Relaxed structures: V5Ga3

Films of V5Ga3 with (100) faces were cut to different thicknesses. Each has the bulk's composition, and bare surfaces. The in-plane lattice was held at the bulk's, and all atoms relaxed.

V5Ga3 (I-4m2), relaxed in PBEsol:
{"group": "I-4m2", "cell": {"a": 3.643, "c": 16.142}, "sites": [["Ga", "2b", 0, 0, 0.5], ["Ga", "4f", 0, 0.5, 0.6297], ["V", "2a", 0, 0, 0], ["V", "4e", 0, 0, 0.2486], ["V", "4f", 0, 0.5, 0.1245]]}

The (100) surface of V5Ga3 (I-4m2), 3.6 Å film, relaxed in r2SCAN:
16
Lattice="3.6687 0 0 0 16.2015 0 0 0 14.8215" pbc="T T F"
Ga 1.834 0.361 6.008
Ga 0 13.997 6.056
Ga 0 9.864 6.421
V 1.834 11.706 6.413
V 0 2.228 6.518
V 1.834 4.223 6.879
V 0 6.216 7.136
V 1.834 8.111 7.099
V 0 0.01 7.722
V 1.834 14.316 7.685
V 0 12.323 7.943
V 1.834 10.329 8.303
Ga 1.834 1.763 8.401
V 0 3.605 8.409
Ga 1.834 5.896 8.766
Ga 0 8.462 8.813

The (100) surface of V5Ga3 (I-4m2), 3.6 Å film, relaxed in PBEsol:
16
Lattice="3.6424 0 0 0 16.1421 0 0 0 14.8215" pbc="T T F"
Ga 1.821 0.359 6.02
Ga 0 13.933 6.048
Ga 0 9.831 6.401
V 1.821 11.7 6.396
V 0 2.235 6.549
V 1.821 4.187 6.883
V 0 6.183 7.134
V 1.821 8.07 7.1
V 0 -0.001 7.722
V 1.821 14.254 7.688
V 0 12.258 7.938
V 1.821 10.306 8.272
Ga 1.821 1.76 8.42
V 0 3.629 8.426
Ga 1.821 5.862 8.774
Ga 0 8.43 8.801

The (100) surface of V5Ga3 (I-4m2), 5.5 Å film, relaxed in r2SCAN:
24
Lattice="3.6687 0 0 0 16.2015 0 0 0 16.643" pbc="T T F"
Ga 0 10.042 6.345
Ga 1.834 0.126 6.385
V 0 6.084 6.517
V 0 2.022 6.572
V 1.834 4.141 6.593
V 1.834 8.118 6.567
Ga 0 14.099 6.561
V 1.834 12.012 6.706
V 0 0.06 8.321
Ga 1.834 2.143 8.321
V 0 4.1 8.321
Ga 1.834 6.069 8.321
Ga 0 8.086 8.321
V 1.834 10.054 8.321
V 0 12.063 8.321
V 1.834 14.253 8.321
V 1.834 12.012 9.937
V 1.834 4.141 10.05
V 0 2.022 10.071
V 0 6.084 10.126
V 1.834 8.118 10.076
Ga 0 14.099 10.082
Ga 1.834 0.126 10.258
Ga 0 10.042 10.298

The (100) surface of V5Ga3 (I-4m2), 5.5 Å film, relaxed in PBEsol:
24
Lattice="3.6424 0 0 0 16.1421 0 0 0 16.643" pbc="T T F"
Ga 0 10.011 6.349
Ga 1.821 0.155 6.384
V 0 6.041 6.532
V 0 2.065 6.59
V 1.821 4.106 6.587
V 1.821 8.071 6.584
Ga 0 14.037 6.563
V 1.821 11.97 6.753
V 0 0.071 8.321
Ga 1.821 2.139 8.321
V 0 4.09 8.321
Ga 1.821 6.027 8.321
Ga 0 8.038 8.321
V 1.821 9.99 8.321
V 0 12.012 8.321
V 1.821 14.216 8.321
V 1.821 11.97 9.89
V 0 2.065 10.053
V 1.821 4.106 10.056
V 0 6.041 10.111
V 1.821 8.071 10.059
Ga 0 14.037 10.08
Ga 1.821 0.155 10.259
Ga 0 10.011 10.294

The (100) surface of V5Ga3 (I-4m2), 7.3 Å film, relaxed in r2SCAN:
32
Lattice="3.6687 0 0 0 16.2015 0 0 0 18.4644" pbc="T T F"
Ga 1.834 0.299 6.223
Ga 0 9.897 6.347
Ga 0 13.984 6.361
V 0 2.191 6.594
V 1.834 11.793 6.578
V 1.834 4.252 6.724
V 0 6.103 6.748
V 1.834 8.049 6.723
V 0 0.029 8.073
V 1.834 14.265 8.058
V 0 12.091 8.176
Ga 1.834 2.149 8.326
V 1.834 10.069 8.342
V 0 4.082 8.496
Ga 0 8.11 8.522
Ga 1.834 6.048 8.57
Ga 1.834 0.009 9.942
Ga 0 14.149 9.895
V 1.834 12.182 9.969
V 0 1.968 10.123
Ga 0 10.25 10.139
V 1.834 3.99 10.289
V 0 6.164 10.407
V 1.834 8.129 10.391
V 0 12.353 11.74
V 1.834 14.204 11.716
V 0 16.149 11.742
V 0 3.692 11.887
V 1.834 10.291 11.87
Ga 1.834 1.796 12.118
Ga 1.834 5.884 12.103
Ga 0 8.4 12.241

The (100) surface of V5Ga3 (I-4m2), 7.3 Å film, relaxed in PBEsol:
32
Lattice="3.6424 0 0 0 16.1421 0 0 0 18.4644" pbc="T T F"
Ga 1.821 0.305 6.23
Ga 0 9.874 6.348
Ga 0 13.938 6.358
V 0 2.2 6.623
V 1.821 11.773 6.603
V 1.821 4.21 6.743
V 1.821 8.011 6.735
V 0 6.057 6.77
V 0 0.027 8.08
V 1.821 14.216 8.064
V 0 12.054 8.183
Ga 1.821 2.139 8.346
V 1.821 10.029 8.331
V 0 4.071 8.517
Ga 0 8.072 8.519
Ga 1.821 6.02 8.571
Ga 1.821 0.001 9.946
V 1.821 12.142 9.947
Ga 0 14.091 9.893
V 0 1.958 10.133
Ga 0 10.21 10.119
V 1.821 3.983 10.281
V 0 6.145 10.401
V 1.821 8.098 10.385
V 0 12.281 11.721
V 1.821 14.128 11.695
V 0 16.082 11.73
V 1.821 10.271 11.842
V 0 3.702 11.861
Ga 1.821 1.803 12.117
Ga 1.821 5.867 12.106
Ga 0 8.376 12.235

The (100) surface of V5Ga3 (I-4m2), 9.1 Å film, relaxed in r2SCAN:
40
Lattice="3.6687 0 0 0 16.2015 0 0 0 20.2859" pbc="T T F"
Ga 0 10.037 6.33
Ga 1.834 0.092 6.368
V 0 6.068 6.519
Ga 0 14.092 6.538
V 0 2.001 6.596
V 1.834 4.144 6.554
V 1.834 8.14 6.572
V 1.834 11.953 6.683
V 0 0.029 8.29
Ga 1.834 2.137 8.328
V 0 4.065 8.311
Ga 1.834 6.039 8.298
Ga 0 8.089 8.327
V 1.834 10.084 8.314
V 0 12.134 8.316
V 1.834 14.259 8.322
Ga 1.834 0.064 10.143
V 0 2.064 10.143
V 1.834 4.121 10.143
V 0 6.076 10.143
V 1.834 8.09 10.143
Ga 0 10.178 10.143
V 1.834 12.102 10.143
Ga 0 14.107 10.143
V 0 0.029 11.996
Ga 1.834 2.137 11.958
V 0 4.065 11.975
Ga 1.834 6.039 11.988
Ga 0 8.089 11.959
V 1.834 10.084 11.972
V 0 12.134 11.969
V 1.834 14.259 11.964
V 1.834 11.953 13.603
V 0 2.001 13.69
V 1.834 4.144 13.732
V 1.834 8.14 13.713
Ga 0 14.092 13.748
V 0 6.068 13.767
Ga 1.834 0.092 13.918
Ga 0 10.037 13.956

The (100) surface of V5Ga3 (I-4m2), 9.1 Å film, relaxed in PBEsol:
40
Lattice="3.6424 0 0 0 16.1421 0 0 0 20.2859" pbc="T T F"
Ga 0 10.007 6.34
Ga 1.821 0.128 6.375
V 0 2.047 6.625
V 1.821 4.107 6.578
V 0 6.027 6.554
V 1.821 8.095 6.593
Ga 0 14.019 6.551
V 1.821 11.912 6.721
V 0 0.026 8.287
Ga 1.821 2.129 8.347
V 0 4.057 8.341
Ga 1.821 6.009 8.312
Ga 0 8.056 8.334
V 1.821 10.042 8.318
V 0 12.082 8.341
V 1.821 14.213 8.321
Ga 1.821 0.055 10.143
V 0 2.051 10.143
V 1.821 4.101 10.143
V 0 6.057 10.143
V 1.821 8.061 10.143
Ga 0 10.138 10.143
V 1.821 12.058 10.143
Ga 0 14.054 10.143
Ga 1.821 2.129 11.938
V 0 4.057 11.945
V 0 12.082 11.945
V 0 0.026 11.999
Ga 1.821 6.009 11.974
Ga 0 8.056 11.952
V 1.821 10.042 11.968
V 1.821 14.213 11.965
V 1.821 11.912 13.565
V 0 2.047 13.661
V 1.821 4.107 13.708
V 0 6.027 13.732
V 1.821 8.095 13.693
Ga 0 14.019 13.735
Ga 1.821 0.128 13.911
Ga 0 10.007 13.946
